InGa4P4Sb (R3m)

This crystal was derived from InGa4As4Sb (R3m; itself made from GaAs by substitution) by replacing As by P.

How was it computed?
VASP relaxed the cell in PBEsol, with PBE PAW potentials (P, Ga_d, In_d, Sb), a 520 eV cutoff, Gaussian smearing of 0.1 eV. That geometry also served for the hybrid HSE06 (VASP). A copy was also relaxed with the machine-learned potential MACE-MPA-0.

Computing times, on virtual CPUs of a shared server
Method | k-points | One run
PBEsol (VASP) | 7×7×7 | 3.5 min on 4 CPUs
HSE06 (VASP) | 4×4×4 | 22 min on 12 CPUs
MACE-MPA-0 | n/a | under 1 s on 1 CPU
One run is the wall time to compute the 10-atom cell from scratch, at fixed geometry with those k-points, plus any analysis of its bands, orbitals and charges, which differs between methods.

The formation energy's elemental references include orthorhombic P.

Where are the atoms?
Trigonal, R3m (No. 160, hexagonal axes), with a = 4.004 Å, c = 49.191 Å
Ga 3a (0, 0, 0.9941), 3a (0, 0, 0.4029), 3a (0, 0, 0.2025), 3a (0, 0, 0.5983)
P 3a (0, 0, 0.4502), 3a (0, 0, 0.8545), 3a (0, 0, 0.2505), 3a (0, 0, 0.6464)
In 3a (0, 0, 0.8028)
Sb 3a (0, 0, 0.0479)

In has 4 P at 2.50 to 2.54 Å.

What is known of its stability?
At 0 K, MACE-MPA-0 finds no imaginary vibration in a supercell of 40 atoms.

What does the calculation predict?
Method | Band gap (eV) | Formation energy (eV/atom) | Volume per atom (Å³) | Bulk modulus (GPa)
PBEsol | 0.00 | −0.248 | 22.77 | n/a
HSE06 | 0.40 | n/a | n/a | n/a
MACE-MPA-0 | n/a | −0.287 | 23.71 | 66

It has no band gap in PBEsol. The tight-binding model GFN1-xTB has no result, as it failed a test of convergence.